Relaxed structures: LaYGaAl

One point defect at a time was put into LaYGaAl: Al vacancy; Y vacancy; La-on-Y antisite. The perfect cell has 32 atoms. Its lattice was held, and the atoms relaxed.

A neutral Al vacancy in LaYGaAl (F-43m), 32-atom cell, relaxed in r2SCAN:
{"group": "F-43m", "cell": {"a": 14.761}, "sites": [["Al", "4b", 0, 0, 0.5], ["Al", "24g", 0.0007, 0.25, 0.25], ["Ga", "4c", 0.25, 0.25, 0.25], ["Ga", "4d", 0.25, 0.25, 0.75], ["Ga", "24f", 0, 0, 0.2463], ["La", "16e", 0.1225, 0.1225, 0.1225], ["La", "16e", 0.1256, 0.1256, 0.6256], ["Y", "16e", 0.1232, 0.1232, 0.8768], ["Y", "16e", 0.1255, 0.1255, 0.3745]]}

A neutral Al vacancy in LaYGaAl (F-43m), 32-atom cell, relaxed in PBEsol:
{"group": "F-43m", "cell": {"a": 14.567}, "sites": [["Al", "4b", 0, 0, 0.5], ["Al", "24g", 0.0007, 0.25, 0.25], ["Ga", "4c", 0.25, 0.25, 0.25], ["Ga", "4d", 0.25, 0.25, 0.75], ["Ga", "24f", 0, 0, 0.2484], ["La", "16e", 0.122, 0.122, 0.122], ["La", "16e", 0.1262, 0.1262, 0.6262], ["Y", "16e", 0.1222, 0.1222, 0.8778], ["Y", "16e", 0.1256, 0.1256, 0.3744]]}

A neutral Y vacancy in LaYGaAl (F-43m), 32-atom cell, relaxed in r2SCAN:
{"group": "F-43m", "cell": {"a": 14.761}, "sites": [["Al", "16e", 0.1245, 0.1245, 0.8755], ["Al", "16e", 0.1259, 0.1259, 0.3741], ["Ga", "16e", 0.124, 0.124, 0.624], ["Ga", "16e", 0.1263, 0.1263, 0.1263], ["La", "4a", 0, 0, 0], ["La", "4b", 0, 0, 0.5], ["La", "24g", 0.0096, 0.25, 0.75], ["Y", "4c", 0.25, 0.25, 0.25], ["Y", "24f", 0, 0, 0.2494]]}

A neutral Y vacancy in LaYGaAl (F-43m), 32-atom cell, relaxed in PBEsol:
{"group": "F-43m", "cell": {"a": 14.567}, "sites": [["Al", "16e", 0.1253, 0.1253, 0.8747], ["Al", "16e", 0.1259, 0.1259, 0.3741], ["Ga", "16e", 0.1248, 0.1248, 0.6248], ["Ga", "16e", 0.1262, 0.1262, 0.1262], ["La", "4a", 0, 0, 0], ["La", "4b", 0, 0, 0.5], ["La", "24g", 0.0081, 0.25, 0.75], ["Y", "4c", 0.25, 0.25, 0.25], ["Y", "24f", 0, 0, 0.2494]]}

A neutral La-on-Y antisite in LaYGaAl (F-43m), 32-atom cell, relaxed in r2SCAN:
{"group": "F-43m", "cell": {"a": 14.761}, "sites": [["Al", "16e", 0.1229, 0.1229, 0.8771], ["Al", "16e", 0.1246, 0.1246, 0.3754], ["Ga", "16e", 0.1227, 0.1227, 0.6227], ["Ga", "16e", 0.1245, 0.1245, 0.1245], ["La", "4a", 0, 0, 0], ["La", "4b", 0, 0, 0.5], ["La", "4d", 0.25, 0.25, 0.75], ["La", "24g", 0.0009, 0.25, 0.25], ["Y", "4c", 0.25, 0.25, 0.25], ["Y", "24f", 0, 0, 0.25]]}

A neutral La-on-Y antisite in LaYGaAl (F-43m), 32-atom cell, relaxed in PBEsol:
{"group": "F-43m", "cell": {"a": 14.567}, "sites": [["Al", "16e", 0.123, 0.123, 0.877], ["Al", "16e", 0.1247, 0.1247, 0.3753], ["Ga", "16e", 0.1227, 0.1227, 0.6227], ["Ga", "16e", 0.1245, 0.1245, 0.1245], ["La", "4a", 0, 0, 0], ["La", "4b", 0, 0, 0.5], ["La", "4d", 0.25, 0.25, 0.75], ["La", "24g", 0.0007, 0.25, 0.25], ["Y", "4c", 0.25, 0.25, 0.25], ["Y", "24f", 0, 0, 0.25]]}
